Relaxed structures: RhZn2Ga

One point defect at a time was put into RhZn2Ga: Zn vacancy; Rh-on-Zn antisite; Ga vacancy. The perfect cell has 32 atoms. Its lattice was held, and the atoms relaxed.

RhZn2Ga (P4/mmm), relaxed in PBEsol:
{"group": "P4/mmm", "cell": {"a": 3.736, "c": 3.886}, "sites": [["Ga", "1c", 0.5, 0.5, 0], ["Rh", "1a", 0, 0, 0], ["Zn", "2e", 0, 0.5, 0.5]]}

RhZn2Ga (P4/mmm), relaxed in r2SCAN+rVV10:
{"group": "P4/mmm", "cell": {"a": 3.738, "c": 3.884}, "sites": [["Ga", "1c", 0.5, 0.5, 0], ["Rh", "1a", 0, 0, 0], ["Zn", "2e", 0, 0.5, 0.5]]}

A neutral Zn vacancy in RhZn2Ga (P4/mmm), 32-atom cell, relaxed in r2SCAN:
{"group": "Fmmm", "cell": {"a": 7.803, "b": 15.004, "c": 15.004}, "sites": [["Ga", "16k", 0.25, 0.1334, 0.25], ["Ga", "16o", 0.2387, 0.1105, 0.5], ["Rh", "16j", 0.25, 0.25, 0.1158], ["Rh", "16n", 0.2384, 0, 0.1372], ["Zn", "4a", 0, 0, 0], ["Zn", "8c", 0, 0.25, 0.25], ["Zn", "8h", 0, 0.2487, 0.5], ["Zn", "8i", 0, 0, 0.2549], ["Zn", "16m", 0, 0.1186, 0.3792], ["Zn", "16m", 0, 0.1271, 0.1236]]}

A neutral Zn vacancy in RhZn2Ga (P4/mmm), 32-atom cell, relaxed in PBEsol:
{"group": "Fmmm", "cell": {"a": 7.772, "b": 14.944, "c": 14.944}, "sites": [["Ga", "16k", 0.25, 0.1334, 0.25], ["Ga", "16o", 0.2374, 0.1102, 0], ["Rh", "16j", 0.25, 0.25, 0.1159], ["Rh", "16n", 0.2377, 0, 0.363], ["Zn", "4b", 0, 0, 0.5], ["Zn", "8c", 0, 0.25, 0.25], ["Zn", "8h", 0, 0.2489, 0], ["Zn", "8i", 0, 0, 0.2449], ["Zn", "16m", 0, 0.1186, 0.1208], ["Zn", "16m", 0, 0.1272, 0.3766]]}

A neutral Zn vacancy in RhZn2Ga (P4/mmm), 32-atom cell, relaxed in r2SCAN+rVV10:
{"group": "Fmmm", "cell": {"a": 7.767, "b": 14.951, "c": 14.951}, "sites": [["Ga", "16k", 0.25, 0.1333, 0.25], ["Ga", "16o", 0.2382, 0.1105, 0.5], ["Rh", "16j", 0.25, 0.25, 0.1159], ["Rh", "16n", 0.2387, 0, 0.137], ["Zn", "4a", 0, 0, 0], ["Zn", "8c", 0, 0.25, 0.25], ["Zn", "8h", 0, 0.2488, 0.5], ["Zn", "8i", 0, 0, 0.2548], ["Zn", "16m", 0, 0.1187, 0.3791], ["Zn", "16m", 0, 0.1271, 0.1235]]}

A neutral Rh-on-Zn antisite in RhZn2Ga (P4/mmm), 32-atom cell, relaxed in r2SCAN:
{"group": "Fmmm", "cell": {"a": 7.803, "b": 15.004, "c": 15.004}, "sites": [["Ga", "16k", 0.25, 0.1349, 0.25], ["Ga", "16o", 0.2436, 0.113, 0.5], ["Rh", "4b", 0, 0, 0.5], ["Rh", "16j", 0.25, 0.25, 0.1124], ["Rh", "16n", 0.2427, 0, 0.1397], ["Zn", "4a", 0, 0, 0], ["Zn", "8c", 0, 0.25, 0.25], ["Zn", "8h", 0, 0.2482, 0], ["Zn", "8i", 0, 0, 0.2529], ["Zn", "16m", 0, 0.1222, 0.3755], ["Zn", "16m", 0, 0.1256, 0.1251]]}

A neutral Rh-on-Zn antisite in RhZn2Ga (P4/mmm), 32-atom cell, relaxed in PBEsol:
{"group": "Fmmm", "cell": {"a": 7.772, "b": 14.944, "c": 14.944}, "sites": [["Ga", "16k", 0.25, 0.1347, 0.25], ["Ga", "16o", 0.2436, 0.1134, 0], ["Rh", "4a", 0, 0, 0], ["Rh", "16j", 0.25, 0.25, 0.1131], ["Rh", "16n", 0.2431, 0, 0.3607], ["Zn", "4b", 0, 0, 0.5], ["Zn", "8c", 0, 0.25, 0.25], ["Zn", "8h", 0, 0.2482, 0.5], ["Zn", "8i", 0, 0, 0.2472], ["Zn", "16m", 0, 0.1224, 0.1246], ["Zn", "16m", 0, 0.1256, 0.3751]]}

A neutral Rh-on-Zn antisite in RhZn2Ga (P4/mmm), 32-atom cell, relaxed in r2SCAN+rVV10:
{"group": "Fmmm", "cell": {"a": 7.767, "b": 14.951, "c": 14.951}, "sites": [["Ga", "16k", 0.25, 0.1348, 0.25], ["Ga", "16o", 0.244, 0.1132, 0.5], ["Rh", "4b", 0, 0, 0.5], ["Rh", "16j", 0.25, 0.25, 0.1127], ["Rh", "16n", 0.2426, 0, 0.1395], ["Zn", "4a", 0, 0, 0], ["Zn", "8c", 0, 0.25, 0.25], ["Zn", "8h", 0, 0.2484, 0], ["Zn", "8i", 0, 0, 0.253], ["Zn", "16m", 0, 0.1223, 0.3754], ["Zn", "16m", 0, 0.1257, 0.1251]]}

A neutral Ga vacancy in RhZn2Ga (P4/mmm), 32-atom cell, relaxed in r2SCAN:
{"group": "I4/mmm", "cell": {"a": 10.61, "c": 7.803}, "sites": [["Ga", "2b", 0, 0, 0.5], ["Ga", "4c", 0, 0.5, 0], ["Ga", "8h", 0.2498, 0.2498, 0.5], ["Rh", "8i", 0, 0.261, 0], ["Rh", "8j", 0, 0.2468, 0.5], ["Zn", "16k", 0.1265, 0.3735, 0.25], ["Zn", "16m", 0.1212, 0.1212, 0.2361]]}

A neutral Ga vacancy in RhZn2Ga (P4/mmm), 32-atom cell, relaxed in PBEsol:
{"group": "I4/mmm", "cell": {"a": 10.567, "c": 7.772}, "sites": [["Ga", "2b", 0, 0, 0.5], ["Ga", "4c", 0, 0.5, 0], ["Ga", "8h", 0.2494, 0.2494, 0.5], ["Rh", "8i", 0, 0.2609, 0], ["Rh", "8j", 0, 0.2461, 0.5], ["Zn", "16k", 0.1265, 0.3735, 0.25], ["Zn", "16m", 0.121, 0.121, 0.2353]]}

A neutral Ga vacancy in RhZn2Ga (P4/mmm), 32-atom cell, relaxed in r2SCAN+rVV10:
{"group": "I4/mmm", "cell": {"a": 10.572, "c": 7.767}, "sites": [["Ga", "2b", 0, 0, 0.5], ["Ga", "4c", 0, 0.5, 0], ["Ga", "8h", 0.2498, 0.2498, 0.5], ["Rh", "8i", 0, 0.2602, 0], ["Rh", "8j", 0, 0.2471, 0.5], ["Zn", "16k", 0.1264, 0.3736, 0.25], ["Zn", "16m", 0.1212, 0.1212, 0.2364]]}
